Relaxed structures: In7P2As4Sb

One point defect at a time was put into In7P2As4Sb: As-on-P antisite (site 2 of 2); As vacancy (site 3 of 4). The perfect cell has 42 atoms. Its lattice was held, and the atoms relaxed.

In7P2As4Sb (P1), relaxed in r2SCAN (our DFT code):
42
Lattice="6.4794 3.7469 0.001 6.4794 -3.7469 -0.001 2.1598 -1.2554 -24.76" pbc="T T T"
In 6.479 -3.753 -23.9
In 4.319 -0.006 -23.899
In 8.639 -0.006 -23.899
As 6.48 -3.753 -21.256
As 4.32 -0.006 -21.255
As 8.639 -0.006 -21.255
In 4.32 -2.503 -20.38
In 8.639 -2.503 -20.38
In 6.48 1.244 -20.379
As 8.639 -2.503 -17.734
As 6.479 1.244 -17.733
As 10.799 1.244 -17.733
In 2.16 -1.253 -16.858
In 6.479 -1.253 -16.858
In 10.799 -1.253 -16.858
P 6.479 -1.254 -14.287
P 10.799 -1.254 -14.287
P 8.639 2.493 -14.286
In 4.32 -0.004 -13.514
In 8.639 -0.004 -13.514
In 12.959 -0.004 -13.514
Sb 4.319 -0.004 -10.675
Sb 8.639 -0.004 -10.675
Sb 12.959 -0.004 -10.675
In 4.32 -2.493 -9.512
In 8.64 -2.493 -9.512
In 6.48 1.254 -9.511
As 8.639 -2.502 -6.89
As 6.479 1.245 -6.889
As 10.799 1.245 -6.889
In 2.16 -1.251 -6.003
In 6.48 -1.251 -6.003
In 10.799 -1.251 -6.003
P 6.479 -1.251 -3.444
P 10.799 -1.251 -3.444
P 8.639 2.496 -3.443
In 6.48 -3.748 -2.662
In 4.32 -0.001 -2.661
In 8.639 -0.001 -2.661
As 6.479 -3.747 -0.018
As 4.319 -0.001 -0.017
As 8.639 -0.001 -0.017

In7P2As4Sb (P1), relaxed in PBEsol (our DFT code):
42
Lattice="6.453 3.7284 0.0003 6.453 -3.7284 -0.0003 2.151 -1.2448 -24.6538" pbc="T T T"
In 6.453 -3.73 -23.799
In 4.302 -0.002 -23.798
In 8.604 -0.002 -23.798
As 6.453 -3.73 -21.165
As 4.302 -0.002 -21.165
As 8.604 -0.002 -21.165
In 4.302 -2.487 -20.291
In 8.604 -2.487 -20.291
In 6.453 1.241 -20.29
As 4.302 -2.487 -17.655
As 8.604 -2.487 -17.655
As 6.453 1.241 -17.655
In 2.151 -1.244 -16.78
In 6.453 -1.244 -16.78
In 10.755 -1.244 -16.78
P 2.151 -1.244 -14.222
P 6.453 -1.244 -14.222
P 10.755 -1.244 -14.222
In 6.453 -3.73 -13.457
In 4.302 -0.001 -13.456
In 8.604 -0.001 -13.456
Sb 6.453 -3.73 -10.635
Sb 4.302 -0.001 -10.635
Sb 8.604 -0.001 -10.635
In 4.302 -2.484 -9.472
In 8.604 -2.484 -9.472
In 6.453 1.245 -9.471
As 8.604 -2.487 -6.861
As 6.453 1.241 -6.86
As 10.755 1.241 -6.86
In 2.151 -1.244 -5.976
In 6.453 -1.244 -5.976
In 10.755 -1.244 -5.976
P 2.151 -1.244 -3.428
P 6.453 -1.244 -3.428
P 10.755 -1.244 -3.428
In 6.453 -3.729 -2.655
In 4.302 0 -2.654
In 8.604 0 -2.654
As 6.453 -3.728 -0.021
As 4.302 0 -0.02
As 8.604 0 -0.02

In7P2As4Sb (P1), relaxed in LDA (CP2K):
42
Lattice="6.4069 3.7063 0.0012 6.4069 -3.7063 -0.0012 2.1356 -1.2431 -24.4805" pbc="T T T"
In 6.407 -3.713 -23.632
In 4.271 -0.007 -23.631
In 8.542 -0.007 -23.631
As 4.272 -0.008 -21.014
As 8.543 -0.008 -21.014
As 12.814 -0.008 -21.014
In 4.272 -2.477 -20.147
In 8.543 -2.477 -20.147
In 6.408 1.229 -20.145
As 8.542 -2.477 -17.529
As 6.407 1.229 -17.528
As 10.678 1.229 -17.528
In 2.136 -1.24 -16.659
In 6.407 -1.24 -16.659
In 10.678 -1.24 -16.659
P 6.406 -1.241 -14.118
P 10.678 -1.241 -14.118
P 8.542 2.465 -14.117
In 6.407 -3.711 -13.356
In 4.271 -0.005 -13.355
In 8.542 -0.005 -13.355
Sb 6.407 -3.71 -10.558
Sb 4.271 -0.004 -10.556
Sb 8.542 -0.004 -10.556
In 4.272 -2.465 -9.414
In 8.543 -2.465 -9.414
In 6.407 1.242 -9.412
As 8.542 -2.476 -6.818
As 6.407 1.231 -6.817
As 10.678 1.231 -6.817
In 2.136 -1.238 -5.939
In 6.407 -1.238 -5.939
In 10.678 -1.238 -5.939
P 6.407 -1.238 -3.407
P 10.678 -1.238 -3.407
P 8.542 2.469 -3.406
In 6.407 -3.707 -2.638
In 4.271 -0.001 -2.637
In 8.543 -0.001 -2.637
As 4.271 -0.001 -0.021
As 8.542 -0.001 -0.021
As 12.813 -0.001 -0.021

A neutral As-on-P antisite (site 2 of 2) in In7P2As4Sb (P1), 42-atom cell, relaxed in r2SCAN (our DFT code):
42
Lattice="6.4794 3.7469 0.001 6.4794 -3.7469 -0.001 2.1598 -1.2554 -24.76" pbc="T T T"
In 6.479 -3.751 -23.909
In 4.32 -0.006 -23.908
In 8.638 -0.007 -23.908
As 6.48 -3.748 -21.268
As 4.324 -0.009 -21.267
As 8.635 -0.009 -21.267
In 8.646 -2.506 -20.397
In 10.793 1.24 -20.396
In 6.48 1.251 -20.396
As 8.647 -2.508 -17.754
As 10.791 1.239 -17.753
As 6.479 1.253 -17.753
In 2.16 -1.253 -16.866
In 6.479 -1.253 -16.917
In 10.799 -1.253 -16.866
As 6.479 -1.254 -14.281
P 10.799 -1.254 -14.293
P 8.639 2.493 -14.292
In 12.959 -0.061 -13.488
In 4.271 0.024 -13.488
In 8.688 0.024 -13.488
Sb 4.315 -0.001 -10.656
Sb 8.643 -0.001 -10.656
Sb 12.959 -0.009 -10.655
In 4.322 -2.491 -9.496
In 8.638 -2.491 -9.496
In 6.48 1.252 -9.495
As 4.322 -2.501 -6.878
As 8.637 -2.501 -6.878
As 6.479 1.242 -6.876
In 6.48 -1.251 -5.991
In 10.799 -1.251 -5.998
In 8.639 2.496 -5.997
P 6.48 -1.251 -3.436
P 10.799 -1.25 -3.441
P 8.639 2.496 -3.44
In 4.319 0 -2.662
In 8.64 0 -2.66
In 12.959 -0.002 -2.66
As 4.319 0 -0.023
As 8.639 0 -0.02
As 12.959 -0.001 -0.02

A neutral As-on-P antisite (site 2 of 2) in In7P2As4Sb (P1), 42-atom cell, relaxed in PBEsol (our DFT code):
42
Lattice="6.453 3.7284 0.0003 6.453 -3.7284 -0.0003 2.151 -1.2448 -24.6538" pbc="T T T"
In 6.453 -3.729 -23.807
In 4.303 -0.002 -23.807
In 8.603 -0.003 -23.807
As 6.453 -3.725 -21.177
As 4.307 -0.005 -21.177
As 8.599 -0.005 -21.177
In 8.611 -2.491 -20.308
In 6.453 1.249 -20.308
In 10.748 1.238 -20.308
As 8.612 -2.492 -17.675
As 10.746 1.237 -17.676
As 6.453 1.251 -17.675
In 2.151 -1.244 -16.789
In 6.453 -1.244 -16.842
In 10.755 -1.244 -16.789
P 2.151 -1.244 -14.229
As 6.453 -1.244 -14.216
P 10.755 -1.244 -14.229
In 12.906 -0.06 -13.43
In 4.251 0.029 -13.43
In 8.655 0.029 -13.43
Sb 4.298 0.001 -10.614
Sb 8.608 0.001 -10.614
Sb 12.906 -0.006 -10.614
In 4.304 -2.483 -9.455
In 8.603 -2.483 -9.455
In 6.453 1.243 -9.455
As 4.305 -2.486 -6.848
As 8.602 -2.486 -6.847
As 6.453 1.238 -6.847
In 6.454 -1.244 -5.963
In 10.755 -1.243 -5.97
In 8.604 2.484 -5.97
P 6.453 -1.244 -3.419
P 10.755 -1.243 -3.425
P 8.604 2.484 -3.425
In 4.302 0 -2.656
In 8.605 0 -2.653
In 12.906 -0.002 -2.653
As 4.301 0 -0.027
As 8.604 0 -0.023
As 12.905 -0.001 -0.023

A neutral As-on-P antisite (site 2 of 2) in In7P2As4Sb (P1), 42-atom cell, relaxed in LDA (CP2K):
42
Lattice="6.4069 3.7063 0.0012 6.4069 -3.7063 -0.0012 2.1356 -1.2431 -24.4805" pbc="T T T"
In 6.407 -3.712 -23.641
In 4.272 -0.008 -23.64
In 8.541 -0.008 -23.639
As 6.407 -3.708 -21.028
As 4.276 -0.01 -21.026
As 8.538 -0.011 -21.026
In 8.55 -2.481 -20.164
In 6.407 1.237 -20.163
In 10.672 1.225 -20.163
As 8.551 -2.482 -17.549
As 6.407 1.239 -17.548
As 10.669 1.224 -17.548
In 2.136 -1.24 -16.667
In 6.407 -1.24 -16.721
In 10.678 -1.24 -16.667
As 6.407 -1.241 -14.113
P 10.678 -1.241 -14.124
P 8.542 2.466 -14.123
In 12.814 -0.062 -13.329
In 4.222 0.024 -13.329
In 8.592 0.024 -13.329
Sb 4.266 -0.001 -10.537
Sb 8.547 -0.001 -10.536
Sb 12.814 -0.01 -10.536
In 4.274 -2.464 -9.398
In 8.541 -2.464 -9.397
In 6.407 1.239 -9.395
As 4.273 -2.474 -6.805
As 8.54 -2.475 -6.805
As 6.406 1.227 -6.803
In 6.407 -1.239 -5.926
In 10.678 -1.238 -5.934
In 8.542 2.468 -5.933
P 6.407 -1.238 -3.398
P 10.678 -1.237 -3.404
P 8.542 2.468 -3.403
In 4.271 0 -2.639
In 8.543 0 -2.636
In 12.814 -0.002 -2.636
As 4.271 -0.001 -0.027
As 8.543 -0.001 -0.023
As 12.813 -0.001 -0.023

A neutral As vacancy (site 3 of 4) in In7P2As4Sb (P1), 42-atom cell, relaxed in r2SCAN (our DFT code):
41
Lattice="6.4794 3.7469 0.001 6.4794 -3.7469 -0.001 2.1598 -1.2554 -24.76" pbc="T T T"
As 6.477 -1.287 -24.691
As 2.184 -1.242 -24.692
As 10.771 -1.242 -24.691
In 12.957 -0.054 -23.777
In 4.358 0.016 -23.778
In 8.596 0.017 -23.777
As 12.956 -0.073 -21.116
As 4.374 0.026 -21.118
As 8.579 0.026 -21.116
In 8.637 -2.504 -20.317
In 10.797 1.244 -20.316
In 6.475 1.243 -19.923
As 4.324 -2.5 -17.693
As 8.644 -2.505 -17.693
In 11.033 -1.383 -17.092
In 6.486 -0.983 -17.091
In 8.411 2.359 -17.085
P 10.837 -1.272 -14.453
P 6.483 -1.212 -14.452
P 8.607 2.474 -14.448
In 6.482 -3.736 -13.66
In 4.312 -0.009 -13.661
In 8.654 -0.01 -13.659
Sb 6.481 -3.734 -10.764
Sb 4.306 -0.012 -10.764
Sb 8.652 -0.01 -10.763
In 6.478 1.25 -9.577
In 4.32 -2.499 -9.538
In 8.641 -2.496 -9.536
As 8.641 -2.499 -6.897
As 6.477 1.247 -6.924
As 10.798 1.244 -6.897
In 10.804 -1.253 -5.979
In 6.479 -1.245 -5.992
In 8.634 2.493 -5.991
P 10.798 -1.251 -3.399
P 6.478 -1.249 -3.417
P 8.636 2.495 -3.416
In 6.483 -3.744 -2.594
In 4.317 -0.008 -2.593
In 8.632 0.002 -2.592

A neutral As vacancy (site 3 of 4) in In7P2As4Sb (P1), 42-atom cell, relaxed in PBEsol (our DFT code):
41
Lattice="6.453 3.7284 0.0003 6.453 -3.7284 -0.0003 2.151 -1.2448 -24.6538" pbc="T T T"
As 6.451 -1.28 -24.58
As 2.178 -1.229 -24.58
As 10.724 -1.23 -24.579
In 12.904 -0.054 -23.666
In 4.344 0.022 -23.666
In 8.558 0.022 -23.666
As 12.904 -0.072 -21.013
As 4.359 0.031 -21.014
As 8.542 0.031 -21.012
In 8.602 -2.488 -20.213
In 10.753 1.241 -20.213
In 6.449 1.241 -19.815
As 4.309 -2.484 -17.597
As 8.607 -2.492 -17.597
In 11.017 -1.392 -17.033
In 6.461 -0.937 -17.03
In 8.345 2.328 -17.027
P 10.793 -1.263 -14.405
P 6.456 -1.201 -14.404
P 8.571 2.465 -14.401
In 6.456 -3.714 -13.62
In 4.294 -0.006 -13.62
In 8.619 -0.007 -13.618
Sb 6.456 -3.707 -10.735
Sb 4.286 -0.012 -10.735
Sb 8.619 -0.008 -10.734
In 8.607 -2.483 -9.497
In 6.451 1.245 -9.546
In 10.756 1.241 -9.497
As 8.606 -2.485 -6.867
As 6.45 1.243 -6.902
As 10.754 1.239 -6.867
In 6.452 -1.236 -5.965
In 8.597 2.482 -5.964
In 10.761 -1.247 -5.949
P 6.452 -1.242 -3.4
P 10.754 -1.244 -3.378
P 8.601 2.483 -3.399
In 6.457 -3.725 -2.581
In 4.3 -0.008 -2.581
In 8.596 0.003 -2.58

A neutral As vacancy (site 3 of 4) in In7P2As4Sb (P1), 42-atom cell, relaxed in LDA (CP2K):
41
Lattice="6.4069 3.7063 0.0012 6.4069 -3.7063 -0.0012 2.1356 -1.2431 -24.4805" pbc="T T T"
As 6.407 -1.278 -24.404
As 2.167 -1.224 -24.404
As 10.649 -1.225 -24.403
In 12.815 -0.059 -23.494
In 4.318 0.021 -23.494
In 8.497 0.021 -23.495
As 12.814 -0.082 -20.858
As 4.339 0.033 -20.857
As 8.477 0.032 -20.858
In 4.272 -2.475 -20.076
In 8.543 -2.476 -20.076
In 6.406 1.232 -19.634
As 4.274 -2.475 -17.475
As 8.545 -2.483 -17.476
In 10.941 -1.39 -16.917
In 6.413 -0.938 -16.913
In 8.277 2.307 -16.914
P 10.714 -1.263 -14.306
P 6.407 -1.201 -14.303
P 8.505 2.442 -14.304
In 6.406 -3.699 -13.519
In 4.259 -0.013 -13.521
In 8.554 -0.013 -13.518
Sb 6.408 -3.69 -10.659
Sb 4.253 -0.016 -10.66
Sb 8.556 -0.012 -10.658
In 6.403 1.234 -9.489
In 8.545 -2.471 -9.44
In 10.677 1.23 -9.44
As 6.404 1.234 -6.86
As 8.544 -2.472 -6.825
As 10.677 1.23 -6.825
In 6.406 -1.229 -5.928
In 10.684 -1.24 -5.912
In 8.535 2.466 -5.927
P 6.407 -1.234 -3.378
P 10.678 -1.236 -3.356
P 8.54 2.469 -3.377
In 6.413 -3.701 -2.563
In 4.27 -0.007 -2.562
In 8.536 0.005 -2.56
